Relaxed structures: AlIn3N4

In AlIn3N4, every In atom was replaced by B or Ga. Each began in the structure of AlIn3N4, and the atoms and the lattice relaxed within its symmetry.

AlIn3N4 (Amm2), relaxed in HSE06 (VASP):
{"group": "Amm2", "cell": {"a": 3.412, "b": 8.481, "c": 8.128}, "sites": [["Al", "2b", 0.5, 0, 0.6764], ["In", "2b", 0.5, 0, 0.3226], ["In", "4d", 0, 0.1843, 0.9935], ["N", "2a", 0, 0, 0.1754], ["N", "2a", 0, 0, 0.7961], ["N", "4e", 0.5, 0.1709, 0.5213]]}

AlIn3N4 (Amm2), relaxed in N12 (VASP):
{"group": "Amm2", "cell": {"a": 3.396, "b": 8.457, "c": 8.091}, "sites": [["Al", "2b", 0.5, 0, 0.6762], ["In", "2b", 0.5, 0, 0.323], ["In", "4d", 0, 0.1841, 0.9931], ["N", "2a", 0, 0, 0.1751], ["N", "2a", 0, 0, 0.7945], ["N", "4e", 0.5, 0.1705, 0.5225]]}

AlB3N4 (Amm2), relaxed in HSE06 (VASP):
{"group": "Amm2", "cell": {"a": 2.661, "b": 6.47, "c": 6.72}, "sites": [["Al", "2b", 0.5, 0, 0.6778], ["B", "2b", 0.5, 0, 0.3209], ["B", "4d", 0, 0.1699, 0.9993], ["N", "2a", 0, 0, 0.1905], ["N", "2a", 0, 0, 0.8467], ["N", "4e", 0.5, 0.1973, 0.4828]]}

AlB3N4 (Amm2), relaxed in N12 (VASP):
{"group": "Amm2", "cell": {"a": 2.638, "b": 6.428, "c": 6.673}, "sites": [["Al", "2b", 0.5, 0, 0.6769], ["B", "2b", 0.5, 0, 0.3209], ["B", "4d", 0, 0.1698, 0.9991], ["N", "2a", 0, 0, 0.1914], ["N", "2a", 0, 0, 0.8463], ["N", "4e", 0.5, 0.198, 0.4831]]}

AlGa3N4 (Amm2), relaxed in HSE06 (VASP):
{"group": "Amm2", "cell": {"a": 3.161, "b": 7.716, "c": 7.618}, "sites": [["Al", "2b", 0.5, 0, 0.6774], ["Ga", "2b", 0.5, 0, 0.322], ["Ga", "4d", 0, 0.1793, 0.9985], ["N", "2a", 0, 0, 0.1826], ["N", "2a", 0, 0, 0.8104], ["N", "4e", 0.5, 0.181, 0.5054]]}

AlGa3N4 (Amm2), relaxed in PBEsol (VASP):
{"group": "Amm2", "cell": {"a": 3.165, "b": 7.721, "c": 7.622}, "sites": [["Al", "2b", 0.5, 0, 0.6778], ["Ga", "2b", 0.5, 0, 0.3217], ["Ga", "4d", 0, 0.1794, 0.9983], ["N", "2a", 0, 0, 0.1824], ["N", "2a", 0, 0, 0.8109], ["N", "4e", 0.5, 0.1811, 0.5052]]}

AlGa3N4 (Amm2), relaxed in r2SCAN (VASP):
{"group": "Amm2", "cell": {"a": 3.167, "b": 7.73, "c": 7.625}, "sites": [["Al", "2b", 0.5, 0, 0.6774], ["Ga", "2b", 0.5, 0, 0.3223], ["Ga", "4d", 0, 0.1791, 0.9981], ["N", "2a", 0, 0, 0.1826], ["N", "2a", 0, 0, 0.8097], ["N", "4e", 0.5, 0.181, 0.506]]}

AlGa3N4 (Amm2), relaxed in N12 (VASP):
{"group": "Amm2", "cell": {"a": 3.144, "b": 7.672, "c": 7.568}, "sites": [["Al", "2b", 0.5, 0, 0.6764], ["Ga", "2b", 0.5, 0, 0.3237], ["Ga", "4d", 0, 0.1781, 0.9976], ["N", "2a", 0, 0, 0.1832], ["N", "2a", 0, 0, 0.8085], ["N", "4e", 0.5, 0.1817, 0.5065]]}

AlGa3N4 (Amm2), held on the lattice of AlIn3N4, relaxed in HSE06 (VASP):
{"group": "Amm2", "cell": {"a": 3.412, "b": 8.481, "c": 8.128}, "sites": [["Al", "2b", 0.5, 0, 0.6762], ["Ga", "2b", 0.5, 0, 0.3226], ["Ga", "4d", 0, 0.1785, 0.9994], ["N", "2a", 0, 0, 0.1801], ["N", "2a", 0, 0, 0.8123], ["N", "4e", 0.5, 0.178, 0.505]]}

AlGa3N4 (Amm2), held on the lattice of AlIn3N4, relaxed in PBEsol (VASP):
{"group": "Amm2", "cell": {"a": 3.416, "b": 8.491, "c": 8.12}, "sites": [["Al", "2b", 0.5, 0, 0.6768], ["Ga", "2b", 0.5, 0, 0.3222], ["Ga", "4d", 0, 0.1786, 0.9992], ["N", "2a", 0, 0, 0.1798], ["N", "2a", 0, 0, 0.8125], ["N", "4e", 0.5, 0.1779, 0.5051]]}

AlGa3N4 (Amm2), held on the lattice of AlIn3N4, relaxed in r2SCAN (VASP):
{"group": "Amm2", "cell": {"a": 3.419, "b": 8.508, "c": 8.139}, "sites": [["Al", "2b", 0.5, 0, 0.6763], ["Ga", "2b", 0.5, 0, 0.3225], ["Ga", "4d", 0, 0.1785, 0.9993], ["N", "2a", 0, 0, 0.1799], ["N", "2a", 0, 0, 0.8115], ["N", "4e", 0.5, 0.1776, 0.5056]]}

AlGa3N4 (Amm2), held on the lattice of AlIn3N4, relaxed in N12 (VASP):
{"group": "Amm2", "cell": {"a": 3.396, "b": 8.457, "c": 8.091}, "sites": [["Al", "2b", 0.5, 0, 0.6757], ["Ga", "2b", 0.5, 0, 0.3225], ["Ga", "4d", 0, 0.1786, 0.9998], ["N", "2a", 0, 0, 0.1798], ["N", "2a", 0, 0, 0.8109], ["N", "4e", 0.5, 0.1772, 0.5057]]}
